Relaxed structures: V3W4C2N5

The amount of Si in V3W4C2N5 was varied, by putting it in place of one C atom (site 1 of 2) in cells of 42 and 28 atoms. In each cell the atoms and the lattice relaxed.

V3W4C2N5 (P3m1), relaxed in r2SCAN:
{"group": "P3m1", "cell": {"a": 2.841, "c": 19.253}, "sites": [["C", "1a", 0, 0, 0.1462], ["C", "1a", 0, 0, 0.5698], ["N", "1a", 0, 0, 0.2869], ["N", "1a", 0, 0, 0.4291], ["N", "1a", 0, 0, 0.7159], ["N", "1a", 0, 0, 0.8535], ["N", "1a", 0, 0, 0.9983], ["V", "1b", "1/3", "2/3", 0.2155], ["V", "1b", "1/3", "2/3", 0.5009], ["V", "1b", "1/3", "2/3", 0.7841], ["W", "1b", "1/3", "2/3", 0.0747], ["W", "1b", "1/3", "2/3", 0.3582], ["W", "1b", "1/3", "2/3", 0.6419], ["W", "1b", "1/3", "2/3", 0.9252]]}

V3W4C2N5 (P3m1), relaxed in PBEsol:
{"group": "P3m1", "cell": {"a": 2.826, "c": 19.17}, "sites": [["C", "1a", 0, 0, 0.1467], ["C", "1a", 0, 0, 0.5694], ["N", "1a", 0, 0, 0.2865], ["N", "1a", 0, 0, 0.4298], ["N", "1a", 0, 0, 0.7159], ["N", "1a", 0, 0, 0.8529], ["N", "1a", 0, 0, 0.9985], ["V", "1b", "1/3", "2/3", 0.216], ["V", "1b", "1/3", "2/3", 0.5004], ["V", "1b", "1/3", "2/3", 0.7841], ["W", "1b", "1/3", "2/3", 0.0746], ["W", "1b", "1/3", "2/3", 0.3582], ["W", "1b", "1/3", "2/3", 0.6419], ["W", "1b", "1/3", "2/3", 0.9252]]}

V3W4C2N5 (P3m1), relaxed in r2SCAN+SOC:
{"group": "P3m1", "cell": {"a": 2.839, "c": 19.263}, "sites": [["C", "1a", 0, 0, 0.1464], ["C", "1a", 0, 0, 0.5697], ["N", "1a", 0, 0, 0.287], ["N", "1a", 0, 0, 0.4292], ["N", "1a", 0, 0, 0.7158], ["N", "1a", 0, 0, 0.8532], ["N", "1a", 0, 0, 0.9984], ["V", "1b", "1/3", "2/3", 0.2155], ["V", "1b", "1/3", "2/3", 0.5009], ["V", "1b", "1/3", "2/3", 0.784], ["W", "1b", "1/3", "2/3", 0.0747], ["W", "1b", "1/3", "2/3", 0.3582], ["W", "1b", "1/3", "2/3", 0.6418], ["W", "1b", "1/3", "2/3", 0.9252]]}

V3W4C2N5 (P3m1), relaxed in HSE06:
{"group": "P3m1", "cell": {"a": 2.826, "c": 19.118}, "sites": [["C", "1a", 0, 0, 0.1465], ["C", "1a", 0, 0, 0.5695], ["N", "1a", 0, 0, 0.2867], ["N", "1a", 0, 0, 0.4292], ["N", "1a", 0, 0, 0.7162], ["N", "1a", 0, 0, 0.8532], ["N", "1a", 0, 0, 0.9983], ["V", "1b", "1/3", "2/3", 0.2155], ["V", "1b", "1/3", "2/3", 0.501], ["V", "1b", "1/3", "2/3", 0.7842], ["W", "1b", "1/3", "2/3", 0.0746], ["W", "1b", "1/3", "2/3", 0.3581], ["W", "1b", "1/3", "2/3", 0.642], ["W", "1b", "1/3", "2/3", 0.925]]}

Si substituting for C (site 1 of 2) in V3W4C2N5 (P3m1), 16.7% Si, relaxed in r2SCAN:
{"group": "P31m", "cell": {"a": 4.951, "c": 19.451}, "sites": [["C", "1a", 0, 0, 0.5708], ["C", "2b", "1/3", "2/3", 0.1443], ["C", "2b", "1/3", "2/3", 0.5708], ["N", "1a", 0, 0, 0.2934], ["N", "1a", 0, 0, 0.4319], ["N", "1a", 0, 0, 0.7149], ["N", "1a", 0, 0, 0.8508], ["N", "1a", 0, 0, 0.994], ["N", "2b", "1/3", "2/3", 0.2916], ["N", "2b", "1/3", "2/3", 0.4317], ["N", "2b", "1/3", "2/3", 0.715], ["N", "2b", "1/3", "2/3", 0.8506], ["N", "2b", "1/3", "2/3", 0.9925], ["Si", "1a", 0, 0, 0.1526], ["V", "3c", 0, 0.3334, 0.5027], ["V", "3c", 0, 0.334, 0.7824], ["V", "3c", 0, 0.368, 0.2197], ["W", "3c", 0, 0.3315, 0.9217], ["W", "3c", 0, 0.3316, 0.3615], ["W", "3c", 0, 0.3332, 0.6419], ["W", "3c", 0, 0.3502, 0.0697]]}

Si substituting for C (site 1 of 2) in V3W4C2N5 (P3m1), 16.7% Si, relaxed in PBEsol:
{"group": "P31m", "cell": {"a": 4.925, "c": 19.364}, "sites": [["C", "1a", 0, 0, 0.5704], ["C", "2b", "1/3", "2/3", 0.145], ["C", "2b", "1/3", "2/3", 0.5705], ["N", "1a", 0, 0, 0.2924], ["N", "1a", 0, 0, 0.4325], ["N", "1a", 0, 0, 0.7149], ["N", "1a", 0, 0, 0.8502], ["N", "1a", 0, 0, 0.9943], ["N", "2b", "1/3", "2/3", 0.2913], ["N", "2b", "1/3", "2/3", 0.4323], ["N", "2b", "1/3", "2/3", 0.715], ["N", "2b", "1/3", "2/3", 0.85], ["N", "2b", "1/3", "2/3", 0.9926], ["Si", "1a", 0, 0, 0.1529], ["V", "3c", 0, 0.3334, 0.5022], ["V", "3c", 0, 0.3339, 0.7823], ["V", "3c", 0, 0.3677, 0.2205], ["W", "3c", 0, 0.3315, 0.9216], ["W", "3c", 0, 0.3317, 0.3616], ["W", "3c", 0, 0.3332, 0.6419], ["W", "3c", 0, 0.3503, 0.0695]]}

Si substituting for C (site 1 of 2) in V3W4C2N5 (P3m1), 16.7% Si, relaxed in r2SCAN+SOC:
{"group": "P31m", "cell": {"a": 4.949, "c": 19.456}, "sites": [["C", "1a", 0, 0, 0.5707], ["C", "2b", "1/3", "2/3", 0.1444], ["C", "2b", "1/3", "2/3", 0.5708], ["N", "1a", 0, 0, 0.2934], ["N", "1a", 0, 0, 0.4319], ["N", "1a", 0, 0, 0.7148], ["N", "1a", 0, 0, 0.8506], ["N", "1a", 0, 0, 0.994], ["N", "2b", "1/3", "2/3", 0.2916], ["N", "2b", "1/3", "2/3", 0.4317], ["N", "2b", "1/3", "2/3", 0.7149], ["N", "2b", "1/3", "2/3", 0.8505], ["N", "2b", "1/3", "2/3", 0.9926], ["Si", "1a", 0, 0, 0.1527], ["V", "3c", 0, 0.3334, 0.5027], ["V", "3c", 0, 0.3339, 0.7823], ["V", "3c", 0, 0.368, 0.2198], ["W", "3c", 0, 0.3315, 0.9217], ["W", "3c", 0, 0.3317, 0.3616], ["W", "3c", 0, 0.3332, 0.6419], ["W", "3c", 0, 0.3501, 0.0697]]}

Si substituting for C (site 1 of 2) in V3W4C2N5 (P3m1), 16.7% Si, relaxed in HSE06:
{"group": "P31m", "cell": {"a": 4.925, "c": 19.322}, "sites": [["C", "1a", 0, 0, 0.5704], ["C", "2b", "1/3", "2/3", 0.1446], ["C", "2b", "1/3", "2/3", 0.5705], ["N", "1a", 0, 0, 0.2927], ["N", "1a", 0, 0, 0.4318], ["N", "1a", 0, 0, 0.7151], ["N", "1a", 0, 0, 0.8507], ["N", "1a", 0, 0, 0.9947], ["N", "2b", "1/3", "2/3", 0.2918], ["N", "2b", "1/3", "2/3", 0.4317], ["N", "2b", "1/3", "2/3", 0.7152], ["N", "2b", "1/3", "2/3", 0.8503], ["N", "2b", "1/3", "2/3", 0.9926], ["Si", "1a", 0, 0, 0.1534], ["V", "3c", 0, 0.3335, 0.5027], ["V", "3c", 0, 0.3341, 0.7825], ["V", "3c", 0, 0.3682, 0.2196], ["W", "3c", 0, 0.3317, 0.3615], ["W", "3c", 0, 0.3317, 0.9215], ["W", "3c", 0, 0.3332, 0.642], ["W", "3c", 0, 0.3494, 0.0695]]}

Si substituting for C (site 1 of 2) in V3W4C2N5 (P3m1), 25% Si, relaxed in r2SCAN:
28
Lattice="2.8393 0 0 -1.4197 2.4589 0 0 0 39.6902" pbc="T T T"
W 0 1.639 0.957
Si 0 0 2.919
V 0 1.639 4.838
N 0 0 6.192
W 0 1.639 7.562
N 0 0 8.936
V 0 1.639 10.316
C 0 0 11.646
W 0 1.639 13.033
N 0 0 14.46
V 0 1.639 15.771
N 0 0 17.108
W 0 1.639 18.489
N 0 0 19.898
W 0 1.639 21.367
C 0 0 22.747
V 0 1.639 24.08
N 0 0 25.455
W 0 1.639 26.827
N 0 0 28.194
V 0 1.639 29.575
C 0 0 30.899
W 0 1.639 32.289
N 0 0 33.714
V 0 1.639 35.028
N 0 0 36.349
W 0 1.639 37.749
N 0 0 39.113

Si substituting for C (site 1 of 2) in V3W4C2N5 (P3m1), 25% Si, relaxed in PBEsol:
28
Lattice="2.8249 0 0 -1.4124 2.4464 0 0 0 39.5235" pbc="T T T"
W 0 1.631 0.938
Si 0 0 2.916
V 0 1.631 4.833
N 0 0 6.158
W 0 1.631 7.535
N 0 0 8.914
V 0 1.631 10.268
C 0 0 11.593
W 0 1.631 12.981
N 0 0 14.402
V 0 1.631 15.708
N 0 0 17.026
W 0 1.631 18.413
N 0 0 19.819
W 0 1.631 21.277
C 0 0 22.661
V 0 1.631 23.988
N 0 0 25.34
W 0 1.631 26.715
N 0 0 28.087
V 0 1.631 29.441
C 0 0 30.761
W 0 1.631 32.152
N 0 0 33.57
V 0 1.631 34.876
N 0 0 36.182
W 0 1.631 37.583
N 0 0 38.952

Si substituting for C (site 1 of 2) in V3W4C2N5 (P3m1), 25% Si, relaxed in r2SCAN+SOC:
28
Lattice="2.8379 0 0 -1.4189 2.4577 0 0 0 39.7075" pbc="T T T"
W 0 1.638 0.953
Si 0 0 2.921
V 0 1.638 4.844
N 0 0 6.194
W 0 1.638 7.567
N 0 0 8.941
V 0 1.638 10.321
C 0 0 11.65
W 0 1.638 13.037
N 0 0 14.463
V 0 1.638 15.777
N 0 0 17.111
W 0 1.638 18.498
N 0 0 19.91
W 0 1.638 21.379
C 0 0 22.76
V 0 1.638 24.092
N 0 0 25.469
W 0 1.638 26.84
N 0 0 28.208
V 0 1.638 29.588
C 0 0 30.912
W 0 1.638 32.303
N 0 0 33.727
V 0 1.638 35.041
N 0 0 36.363
W 0 1.638 37.764
N 0 0 39.129

Si substituting for C (site 1 of 2) in V3W4C2N5 (P3m1), 25% Si, relaxed in HSE06:
28
Lattice="2.8242 0 0 -1.4121 2.4458 0 0 0 39.4406" pbc="T T T"
W 0 1.631 0.944
Si 0 0 2.905
V 0 1.631 4.82
N 0 0 6.159
W 0 1.631 7.523
N 0 0 8.892
V 0 1.631 10.259
C 0 0 11.575
W 0 1.631 12.958
N 0 0 14.379
V 0 1.631 15.678
N 0 0 16.997
W 0 1.631 18.372
N 0 0 19.774
W 0 1.631 21.231
C 0 0 22.608
V 0 1.631 23.926
N 0 0 25.287
W 0 1.631 26.654
N 0 0 28.014
V 0 1.631 29.386
C 0 0 30.692
W 0 1.631 32.082
N 0 0 33.501
V 0 1.631 34.801
N 0 0 36.107
W 0 1.631 37.505
N 0 0 38.858
